Relaxed structures: Cu3Al

In Cu3Al, every Al atom was replaced by Ni or Ag. Each began in the structure of Cu3Al, and the atoms and the lattice relaxed within its symmetry.

Cu3Al (P63/mmc), relaxed in MS-PBEl (VASP):
{"group": "P6_3/mmc", "cell": {"a": 5.154, "c": 4.187}, "sites": [["Al", "2c", "1/3", "2/3", 0.25], ["Cu", "6h", 0.1646, 0.3292, 0.75]]}

Cu3Ni (P63/mmc), relaxed in r2SCAN (VASP):
{"group": "P6_3/mmc", "cell": {"a": 5.019, "c": 4.102}, "sites": [["Cu", "6h", 0.1675, 0.3351, 0.75], ["Ni", "2c", "1/3", "2/3", 0.25]]}

Cu3Ni (P63/mmc), relaxed in PBEsol (VASP):
{"group": "P6_3/mmc", "cell": {"a": 5.001, "c": 4.089}, "sites": [["Cu", "6h", 0.1675, 0.3351, 0.75], ["Ni", "2c", "1/3", "2/3", 0.25]]}

Cu3Ni (P63/mmc), relaxed in MS-PBEl (VASP):
{"group": "P6_3/mmc", "cell": {"a": 5.01, "c": 4.095}, "sites": [["Cu", "6h", 0.1675, 0.3351, 0.75], ["Ni", "2c", "1/3", "2/3", 0.25]]}

Cu3Ag (P63/mmc), relaxed in PBEsol (VASP):
{"group": "P6_3/mmc", "cell": {"a": 5.258, "c": 4.256}, "sites": [["Ag", "2c", "1/3", "2/3", 0.25], ["Cu", "6h", 0.1609, 0.3219, 0.75]]}

Cu3Ag (P63/mmc), relaxed in MS-PBEl (VASP):
{"group": "P6_3/mmc", "cell": {"a": 5.28, "c": 4.258}, "sites": [["Ag", "2c", "1/3", "2/3", 0.25], ["Cu", "6h", 0.1606, 0.3212, 0.75]]}

Cu3Ni (P63/mmc), held on the lattice of Cu3Al, relaxed in r2SCAN (VASP):
{"group": "P6_3/mmc", "cell": {"a": 5.159, "c": 4.188}, "sites": [["Cu", "6h", 0.1679, 0.3358, 0.75], ["Ni", "2c", "1/3", "2/3", 0.25]]}

Cu3Ni (P63/mmc), held on the lattice of Cu3Al, relaxed in PBEsol (VASP):
{"group": "P6_3/mmc", "cell": {"a": 5.149, "c": 4.179}, "sites": [["Cu", "6h", 0.1679, 0.3358, 0.75], ["Ni", "2c", "1/3", "2/3", 0.25]]}

Cu3Ni (P63/mmc), held on the lattice of Cu3Al, relaxed in MS-PBEl (VASP):
{"group": "P6_3/mmc", "cell": {"a": 5.153, "c": 4.187}, "sites": [["Cu", "6h", 0.1681, 0.3362, 0.75], ["Ni", "2c", "1/3", "2/3", 0.25]]}
